Relaxed structures: NiSeO4

In NiSeO4, every Ni atom was replaced by Fe, Cd or Pt. Each began in the structure of NiSeO4, and the atoms and the lattice relaxed within its symmetry.

FeSeO4 (Cmcm), spin-polarized, not the ground state, unstable to distortion according to a learned potential, relaxed in r2SCAN (our DFT code):
{"group": "Cmcm", "cell": {"a": 6.391, "b": 7.249, "c": 5.996}, "sites": [["Fe", "4a", 0, 0, 0], ["O", "8f", 0, 0.2799, 0.527], ["O", "8g", 0.1902, 0.02, 0.25], ["Se", "4c", 0, 0.4173, 0.75]]}

FeSeO4 (Cmcm), spin-polarized, not the ground state, unstable to distortion according to a learned potential, relaxed in r2SCAN+rVV10 (our DFT code):
{"group": "Cmcm", "cell": {"a": 6.347, "b": 7.105, "c": 6.023}, "sites": [["Fe", "4a", 0, 0, 0], ["O", "8f", 0, 0.2832, 0.5273], ["O", "8g", 0.1913, 0.0199, 0.25], ["Se", "4c", 0, 0.4241, 0.75]]}

FeSeO4 (Cmcm), spin-polarized, not the ground state, unstable to distortion according to a learned potential, relaxed in HSE06 (our DFT code) (doubtful: it relaxed to a cell whose proportions differ from the given one's by over 8%):
{"group": "Cmcm", "cell": {"a": 6.131, "b": 7.107, "c": 6.3}, "sites": [["Fe", "4a", 0, 0, 0], ["O", "8f", 0, 0.2812, 0.5344], ["O", "8g", 0.2053, 0.0243, 0.25], ["Se", "4c", 0, 0.4154, 0.75]]}

FeSeO4 (Cmcm), spin-polarized, not the ground state, unstable to distortion according to a learned potential, relaxed in HISS (our DFT code) (doubtful: it relaxed to a cell whose proportions differ from the given one's by over 8%):
{"group": "Cmcm", "cell": {"a": 6.089, "b": 6.987, "c": 6.301}, "sites": [["Fe", "4a", 0, 0, 0], ["O", "8f", 0, 0.2841, 0.5364], ["O", "8g", 0.2058, 0.0247, 0.25], ["Se", "4c", 0, 0.4202, 0.75]]}

CdSeO4 (Cmcm), relaxed in r2SCAN (our DFT code):
{"group": "Cmcm", "cell": {"a": 5.635, "b": 8.442, "c": 7.226}, "sites": [["Cd", "4a", 0, 0, 0], ["O", "8f", 0, 0.261, 0.5574], ["O", "8g", 0.2403, 0.4768, 0.75], ["Se", "4c", 0, 0.3614, 0.75]]}

CdSeO4 (Cmcm), relaxed in PBEsol (our DFT code):
{"group": "Cmcm", "cell": {"a": 5.623, "b": 8.491, "c": 7.209}, "sites": [["Cd", "4a", 0, 0, 0], ["O", "8f", 0, 0.2585, 0.5553], ["O", "8g", 0.2418, 0.4749, 0.75], ["Se", "4c", 0, 0.3584, 0.75]]}

CdSeO4 (Cmcm), relaxed in optPBE-vdW (VASP):
{"group": "Cmcm", "cell": {"a": 5.739, "b": 8.482, "c": 7.347}, "sites": [["Cd", "4a", 0, 0, 0], ["O", "8f", 0, 0.2658, 0.5543], ["O", "8g", 0.2413, 0.4832, 0.75], ["Se", "4c", 0, 0.3653, 0.75]]}

CdSeO4 (Cmcm), relaxed in r2SCAN+rVV10 (our DFT code):
{"group": "Cmcm", "cell": {"a": 5.628, "b": 8.263, "c": 7.189}, "sites": [["Cd", "4a", 0, 0, 0], ["O", "8f", 0, 0.2671, 0.5552], ["O", "8g", 0.2411, 0.4852, 0.75], ["Se", "4c", 0, 0.3681, 0.75]]}

CdSeO4 (Cmcm), relaxed in HSE06 (our DFT code):
{"group": "Cmcm", "cell": {"a": 5.634, "b": 8.592, "c": 7.289}, "sites": [["Cd", "4a", 0, 0, 0], ["O", "8f", 0, 0.2544, 0.5617], ["O", "8g", 0.2386, 0.4672, 0.75], ["Se", "4c", 0, 0.3547, 0.75]]}

CdSeO4 (Cmcm), relaxed in HISS (our DFT code):
{"group": "Cmcm", "cell": {"a": 5.609, "b": 8.558, "c": 7.223}, "sites": [["Cd", "4a", 0, 0, 0], ["O", "8f", 0, 0.2535, 0.5625], ["O", "8g", 0.2376, 0.4659, 0.75], ["Se", "4c", 0, 0.3545, 0.75]]}

PtSeO4 (Cmcm), relaxed in PBEsol (our DFT code):
{"group": "Cmcm", "cell": {"a": 6.514, "b": 6.728, "c": 6.432}, "sites": [["O", "8f", 0, 0.2938, 0.5348], ["O", "8g", 0.1837, 0.0469, 0.25], ["Pt", "4a", 0, 0, 0], ["Se", "4c", 0, 0.4456, 0.75]]}

PtSeO4 (Cmcm), relaxed in PBEsol+U (VASP):
{"group": "Cmcm", "cell": {"a": 6.509, "b": 6.696, "c": 6.449}, "sites": [["O", "8f", 0, 0.2954, 0.5345], ["O", "8g", 0.1839, 0.0473, 0.25], ["Pt", "4a", 0, 0, 0], ["Se", "4c", 0, 0.4497, 0.75]]}

PtSeO4 (Cmcm), relaxed in optPBE-vdW (VASP):
{"group": "Cmcm", "cell": {"a": 6.631, "b": 6.864, "c": 6.541}, "sites": [["O", "8f", 0, 0.2933, 0.5343], ["O", "8g", 0.1842, 0.0459, 0.25], ["Pt", "4a", 0, 0, 0], ["Se", "4c", 0, 0.4422, 0.75]]}

PtSeO4 (Cmcm), relaxed in r2SCAN+rVV10 (our DFT code):
{"group": "Cmcm", "cell": {"a": 6.489, "b": 6.744, "c": 6.44}, "sites": [["O", "8f", 0, 0.2934, 0.5374], ["O", "8g", 0.1844, 0.0479, 0.25], ["Pt", "4a", 0, 0, 0], ["Se", "4c", 0, 0.4428, 0.75]]}

PtSeO4 (Cmcm), relaxed in HISS (our DFT code):
{"group": "Cmcm", "cell": {"a": 6.458, "b": 6.821, "c": 6.33}, "sites": [["O", "8f", 0, 0.2872, 0.5397], ["O", "8g", 0.1856, 0.0397, 0.25], ["Pt", "4a", 0, 0, 0], ["Se", "4c", 0, 0.4342, 0.75]]}

PtSeO4 (Cmcm), relaxed in LDA (SIESTA):
{"group": "Cmcm", "cell": {"a": 6.467, "b": 6.438, "c": 6.463}, "sites": [["O", "8f", 0, 0.3025, 0.5324], ["O", "8g", 0.1803, 0.0562, 0.25], ["Pt", "4a", 0, 0, 0], ["Se", "4c", 0, 0.4777, 0.75]]}

PtSeO4 (Cmcm), held on the lattice of NiSeO4, relaxed in r2SCAN (our DFT code):
{"group": "Cmcm", "cell": {"a": 5.414, "b": 8.133, "c": 6.314}, "sites": [["O", "8f", 0, 0.241, 0.5071], ["O", "8g", 0.221, 0.023, 0.75], ["Pt", "4a", 0, 0, 0], ["Se", "4c", 0, 0.3402, 0.75]]}

PtSeO4 (Cmcm), held on the lattice of NiSeO4, relaxed in PBEsol (our DFT code):
{"group": "Cmcm", "cell": {"a": 5.4, "b": 8.144, "c": 6.236}, "sites": [["O", "8f", 0, 0.2392, 0.0026], ["O", "8g", 0.2236, 0.0288, 0.75], ["Pt", "4a", 0, 0, 0], ["Se", "4c", 0, 0.3343, 0.75]]}

PtSeO4 (Cmcm), held on the lattice of NiSeO4, relaxed in optPBE-vdW (VASP):
{"group": "Cmcm", "cell": {"a": 5.507, "b": 8.239, "c": 6.346}, "sites": [["O", "8f", 0, 0.2413, 0.0003], ["O", "8g", 0.2236, 0.0257, 0.75], ["Pt", "4a", 0, 0, 0], ["Se", "4c", 0, 0.3386, 0.75]]}

PtSeO4 (Cmcm), held on the lattice of NiSeO4, relaxed in r2SCAN+rVV10 (our DFT code):
{"group": "Cmcm", "cell": {"a": 5.407, "b": 8.071, "c": 6.249}, "sites": [["O", "8f", 0, 0.2424, 0.5009], ["O", "8g", 0.2225, 0.0289, 0.75], ["Pt", "4a", 0, 0, 0], ["Se", "4c", 0, 0.339, 0.75]]}

PtSeO4 (Cmcm), held on the lattice of NiSeO4, relaxed in HSE06 (our DFT code):
{"group": "Cmcm", "cell": {"a": 5.409, "b": 8.185, "c": 6.429}, "sites": [["O", "8f", 0, 0.2387, 0.5251], ["O", "8g", 0.2136, 0.0026, 0.75], ["Pt", "4a", 0, 0, 0], ["Se", "4c", 0, 0.3472, 0.75]]}

PtSeO4 (Cmcm), held on the lattice of NiSeO4, relaxed in HISS (our DFT code):
{"group": "Cmcm", "cell": {"a": 5.384, "b": 8.151, "c": 6.389}, "sites": [["O", "8f", 0, 0.2379, 0.5294], ["O", "8g", 0.2106, 0.0004, 0.25], ["Pt", "4a", 0, 0, 0], ["Se", "4c", 0, 0.3494, 0.75]]}
